Relaxed structures: NaLa2NbO6

In NaLa2NbO6, one La atom in 6 (site 2 of 2) was replaced by Ba, Ce or Pb. All runs used one cell of 30 atoms, in which the atoms and the lattice relaxed.

NaLa2NbO6 (R3), relaxed in PBEsol:
{"group": "R3", "cell": {"a": 5.825, "c": 14.324}, "sites": [["La", "3a", 0, 0, 0.2675], ["La", "3a", 0, 0, 0.7657], ["Na", "3a", 0, 0, 0.9985], ["Nb", "3a", 0, 0, 0.4925], ["O", "9b", 0.015, 0.409, 0.2248], ["O", "9b", 0.0807, 0.6923, 0.0664]]}

NaLa2NbO6 (R3), relaxed in HSE12:
{"group": "R3", "cell": {"a": 5.832, "c": 14.437}, "sites": [["La", "3a", 0, 0, 0.2679], ["La", "3a", 0, 0, 0.7656], ["Na", "3a", 0, 0, 0.9983], ["Nb", "3a", 0, 0, 0.4919], ["O", "9b", 0.0186, 0.411, 0.2241], ["O", "9b", 0.0822, 0.6931, 0.0673]]}

Ba substituting for La (site 2 of 2) in NaLa2NbO6 (R3), 1 in 6, spin-polarized, relaxed in PBEsol:
30
Lattice="-2.9131 5.0456 0 2.9131 5.0456 0 0 0 -14.5118" pbc="T T T"
O 0.646 1.96 -13.638
O -1.539 3.506 -13.638
O 0.893 4.625 -13.638
La 0 6.727 -13.104
Nb 0 3.364 -12.222
O -1.246 2.235 -11.327
O 1.601 2.849 -11.327
O -0.355 5.008 -11.327
Ba 0 0 -10.742
Na 0 6.727 -9.697
O 1.31 5.223 -8.497
O -1.958 6.345 -8.497
O 0.648 8.614 -8.497
La 0 3.364 -8.046
Nb 0 0 -7.306
O -0.556 1.596 -6.278
O 1.808 3.766 -6.278
O -1.253 4.729 -6.278
La 0 6.727 -5.854
Na 0 3.364 -4.805
O 0.656 5.334 -3.898
O -1.535 6.856 -3.898
O 0.879 7.993 -3.898
La 0 0 -3.538
Nb 0 6.727 -2.553
O -1.105 5.415 -1.651
O 1.689 6.427 -1.651
O -0.584 8.34 -1.651
La 0 3.364 -1.006
Na 0 0 -0.134

Ce substituting for La (site 2 of 2) in NaLa2NbO6 (R3), 1 in 6, spin-polarized, relaxed in PBEsol:
30
Lattice="-2.9119 5.0436 0 2.9119 5.0436 0 0 0 -14.3114" pbc="T T T"
Na 0 0 -14.305
O 0.675 1.972 -13.362
O -1.541 3.473 -13.362
O 0.867 4.642 -13.362
La 0 6.725 -12.88
Nb 0 3.362 -12.029
O -1.066 2.02 -11.09
O 1.695 3.11 -11.09
O -0.629 4.957 -11.09
Ce 0 0 -10.422
Na 0 6.725 -9.577
O 1.366 5.176 -8.61
O -2.024 6.316 -8.61
O 0.658 8.682 -8.61
La 0 3.362 -8.145
Nb 0 0 -7.267
O -0.576 1.609 -6.34
O 1.806 3.74 -6.34
O -1.23 4.738 -6.34
La 0 6.725 -5.708
Na 0 3.362 -4.798
O 0.661 5.321 -3.821
O -1.546 6.854 -3.821
O 0.885 7.999 -3.821
La 0 0 -3.34
Nb 0 6.725 -2.488
O -1.107 5.428 -1.55
O 1.677 6.415 -1.55
O -0.57 8.332 -1.55
La 0 3.362 -0.938

Ce substituting for La (site 2 of 2) in NaLa2NbO6 (R3), 1 in 6, spin-polarized, relaxed in r2SCAN:
30
Lattice="-2.9246 5.0656 0 2.9246 5.0656 0 0 0 -14.2749" pbc="T T T"
O 0.651 1.962 -13.317
O -1.551 3.52 -13.317
O 0.9 4.648 -13.317
La 0 6.754 -12.904
Nb 0 3.377 -11.997
O -1.081 2.061 -11.039
O 1.68 3.099 -11.039
O -0.599 4.971 -11.039
Ce 0 0 -10.445
Na 0 6.754 -9.574
O 1.372 5.226 -8.568
O -2.009 6.33 -8.568
O 0.638 8.706 -8.568
La 0 3.377 -8.182
Nb 0 0 -7.237
O -0.56 1.606 -6.294
O 1.814 3.778 -6.294
O -1.254 4.747 -6.294
La 0 6.754 -5.731
Na 0 3.377 -4.808
O 0.641 5.328 -3.8
O -1.555 6.912 -3.8
O 0.915 8.022 -3.8
La 0 0 -3.385
Nb 0 6.754 -2.479
O -1.112 5.47 -1.525
O 1.668 6.433 -1.525
O -0.556 8.359 -1.525
La 0 3.377 -0.973
Na 0 0 -0.02

Ce substituting for La (site 2 of 2) in NaLa2NbO6 (R3), 1 in 6, spin-polarized, relaxed in HSE06:
30
Lattice="-2.9199 5.0575 0 2.9199 5.0575 0 0 0 -14.5252" pbc="T T T"
Na 0 0 -14.522
O 0.675 1.982 -13.553
O -1.541 3.482 -13.553
O 0.866 4.651 -13.553
La 0 6.743 -13.056
Nb 0 3.372 -12.22
O -1.064 2.049 -11.278
O 1.678 3.112 -11.278
O -0.614 4.955 -11.278
Ce 0 0 -10.58
Na 0 6.743 -9.709
O 1.378 5.182 -8.721
O -2.041 6.331 -8.721
O 0.663 8.717 -8.721
La 0 3.372 -8.246
Nb 0 0 -7.382
O -0.58 1.593 -6.447
O 1.83 3.759 -6.447
O -1.25 4.763 -6.447
La 0 6.743 -5.77
Na 0 3.372 -4.863
O 0.665 5.345 -3.872
O -1.544 6.866 -3.872
O 0.879 8.019 -3.872
La 0 0 -3.377
Nb 0 6.743 -2.539
O -1.091 5.446 -1.597
O 1.668 6.447 -1.597
O -0.578 8.336 -1.597
La 0 3.372 -0.927

Ce substituting for La (site 2 of 2) in NaLa2NbO6 (R3), 1 in 6, spin-polarized, relaxed in HSE12:
30
Lattice="-2.9153 5.0494 0 2.9153 5.0494 0 0 0 -14.4506" pbc="T T T"
O 0.666 1.975 -13.48
O -1.538 3.485 -13.48
O 0.872 4.639 -13.48
La 0 6.733 -13.003
Nb 0 3.366 -12.157
O -1.066 2.05 -11.213
O 1.672 3.101 -11.213
O -0.607 4.947 -11.213
Ce 0 0 -10.54
Na 0 6.733 -9.664
O 1.376 5.183 -8.672
O -2.03 6.316 -8.672
O 0.654 8.699 -8.672
La 0 3.366 -8.217
Nb 0 0 -7.343
O -0.573 1.591 -6.407
O 1.825 3.758 -6.407
O -1.251 4.751 -6.407
La 0 6.733 -5.755
Na 0 3.366 -4.843
O 0.656 5.332 -3.848
O -1.541 6.865 -3.848
O 0.885 8.001 -3.848
La 0 0 -3.373
Nb 0 6.733 -2.525
O -1.092 5.443 -1.581
O 1.663 6.432 -1.581
O -0.571 8.323 -1.581
La 0 3.366 -0.938
Na 0 0 -0.003

Pb substituting for La (site 2 of 2) in NaLa2NbO6 (R3), 1 in 6, spin-polarized, relaxed in PBEsol:
30
Lattice="-2.9141 5.0473 0 2.9141 5.0473 0 0 0 -14.3258" pbc="T T T"
Na 0 0 -14.277
O 0.698 1.999 -13.404
O -1.532 3.444 -13.404
O 0.834 4.652 -13.404
La 0 6.73 -12.876
Nb 0 3.365 -12.078
O -1.056 2.025 -11.108
O 1.688 3.12 -11.108
O -0.632 4.949 -11.108
Pb 0 0 -10.375
Na 0 6.73 -9.606
O 1.358 5.199 -8.582
O -2.005 6.319 -8.582
O 0.646 8.671 -8.582
La 0 3.365 -8.19
Nb 0 0 -7.237
O -0.565 1.614 -6.335
O 1.799 3.751 -6.335
O -1.234 4.73 -6.335
La 0 6.73 -5.716
Na 0 3.365 -4.805
O 0.665 5.329 -3.836
O -1.546 6.855 -3.836
O 0.881 8.006 -3.836
La 0 0 -3.335
Nb 0 6.73 -2.496
O -1.111 5.434 -1.565
O 1.677 6.415 -1.565
O -0.566 8.34 -1.565
La 0 3.365 -0.963

Pb substituting for La (site 2 of 2) in NaLa2NbO6 (R3), 1 in 6, spin-polarized, relaxed in r2SCAN:
30
Lattice="-2.9266 5.069 0 2.9266 5.069 0 0 0 -14.2467" pbc="T T T"
Na 0 0 -14.215
O 0.682 1.995 -13.316
O -1.54 3.481 -13.316
O 0.858 4.662 -13.316
La 0 6.759 -12.848
Nb 0 3.379 -12.01
O -1.053 2.051 -11.003
O 1.677 3.132 -11.003
O -0.624 4.955 -11.003
Pb 0 0 -10.338
Na 0 6.759 -9.571
O 1.367 5.248 -8.537
O -1.992 6.33 -8.537
O 0.625 8.698 -8.537
La 0 3.379 -8.246
Nb 0 0 -7.194
O -0.556 1.61 -6.282
O 1.811 3.782 -6.282
O -1.254 4.746 -6.282
La 0 6.759 -5.724
Na 0 3.379 -4.814
O 0.639 5.331 -3.797
O -1.556 6.919 -3.797
O 0.917 8.026 -3.797
La 0 0 -3.367
Nb 0 6.759 -2.473
O -1.12 5.477 -1.527
O 1.67 6.43 -1.527
O -0.55 8.37 -1.527
La 0 3.379 -1.005

Pb substituting for La (site 2 of 2) in NaLa2NbO6 (R3), 1 in 6, spin-polarized, relaxed in HSE06:
30
Lattice="-2.921 5.0594 0 2.921 5.0594 0 0 0 -14.4924" pbc="T T T"
Na 0 0 -14.424
O 0.704 2.011 -13.53
O -1.531 3.444 -13.53
O 0.827 4.663 -13.53
La 0 6.746 -12.976
Nb 0 3.373 -12.208
O -1.033 2.031 -11.227
O 1.678 3.15 -11.227
O -0.646 4.938 -11.227
Pb 0 0 -10.469
Na 0 6.746 -9.709
O 1.376 5.204 -8.708
O -2.023 6.325 -8.708
O 0.648 8.708 -8.708
La 0 3.373 -8.319
Nb 0 0 -7.345
O -0.575 1.6 -6.45
O 1.823 3.761 -6.45
O -1.248 4.758 -6.45
La 0 6.746 -5.762
Na 0 3.373 -4.874
O 0.667 5.348 -3.874
O -1.544 6.867 -3.874
O 0.877 8.023 -3.874
La 0 0 -3.352
Nb 0 6.746 -2.535
O -1.095 5.451 -1.599
O 1.669 6.445 -1.599
O -0.574 8.342 -1.599
La 0 3.373 -0.937

Pb substituting for La (site 2 of 2) in NaLa2NbO6 (R3), 1 in 6, spin-polarized, relaxed in HSE12:
30
Lattice="-2.9162 5.0509 0 2.9162 5.0509 0 0 0 -14.4164" pbc="T T T"
Na 0 0 -14.347
O 0.699 2.008 -13.456
O -1.527 3.441 -13.456
O 0.827 4.652 -13.456
La 0 6.735 -12.916
Nb 0 3.367 -12.144
O -1.026 2.027 -11.157
O 1.674 3.149 -11.157
O -0.648 4.926 -11.157
Pb 0 0 -10.42
Na 0 6.735 -9.662
O 1.376 5.201 -8.665
O -2.016 6.31 -8.665
O 0.64 8.693 -8.665
La 0 3.367 -8.296
Nb 0 0 -7.307
O -0.569 1.595 -6.411
O 1.819 3.76 -6.411
O -1.25 4.746 -6.411
La 0 6.735 -5.744
Na 0 3.367 -4.856
O 0.658 5.335 -3.85
O -1.541 6.865 -3.85
O 0.883 8.004 -3.85
La 0 0 -3.347
Nb 0 6.735 -2.519
O -1.096 5.446 -1.584
O 1.664 6.429 -1.584
O -0.568 8.328 -1.584
La 0 3.367 -0.948
